Computed properties of Ru3CdSiGe (I4/mmm)

This crystal was modelled from Ru3ZnSi2 (P4/mmm) by replacing 50% of the Si by Ge in an ordered pattern, then replacing Zn by Cd.

Method
Structure relaxed by PBEsol in our DFT code. Relaxed separately: the machine-learned potential PET-OMat-S and BEEF-vdW (VASP).

Computing times, on virtual CPUs of a shared AMD EPYC server
Method | k-points | One run
PBEsol (our DFT code) | 7×7×7 | 48 s on 1 CPU
BEEF-vdW (VASP) | 7×7×7 | not given
r2SCAN (our DFT code) | 7×7×7 | 42 s on 1 CPU
PET-OMat-S | n/a | under 1 s on 1 CPU
One run is the wall time to compute the 12-atom cell from scratch, at fixed geometry with those k-points, plus any analysis of its bands, orbitals and charges, which differs between methods.

PBEsol: This metal's phonons change too much with the k-mesh or smearing to give. BEEF-vdW is a GGA with nonlocal correlation for dispersion forces, fitted with surface chemistry in mind. The density of states is a broadened average over interpolated bands, and can be 20% or more from the value at the Fermi level itself.

Properties
Property | PBEsol | PET-OMat-S | BEEF-vdW
Formation energy (eV/atom) | −0.254 | −0.189 | −0.198
Volume per atom (Å³) | 13.96 | 14.55 | 14.68
Bulk modulus (GPa) | 206 | 177 | n/a
Density of states within 0.4 eV of E_F (states/eV per atom) | 0.64 | n/a | 0.70
Shear modulus (GPa) | 80 | 71 | n/a
Debye temperature from elasticity (K) | 388 | 367 | n/a

It has no band gap in PBEsol, and the states at the Fermi level are mainly Ru d.

Stability
At 0 K, PBEsol finds no imaginary vibration at the zone centre, though r2SCAN in our DFT code finds it unstable, with imaginary vibration at the zone centre (down to 43i cm⁻¹).

Structure
The crystal is tetragonal (I4/mmm). Its primitive cell in extended XYZ format, in Å:
12
Lattice="-2.9656 2.9656 0 -2.9656 -2.9656 0 2.9656 0 9.5257" pbc="T T T"
Ge -1.483 -1.483 1.512
Ge -1.483 -1.483 8.014
Si -1.483 1.483 1.553
Si -1.483 1.483 7.973
Cd -1.483 -1.483 4.763
Cd -1.483 1.483 4.763
Ru 0 0 0
Ru -2.966 0 0
Ru 0 0 2.833
Ru -2.966 0 2.833
Ru 0 0 6.693
Ru -2.966 0 6.693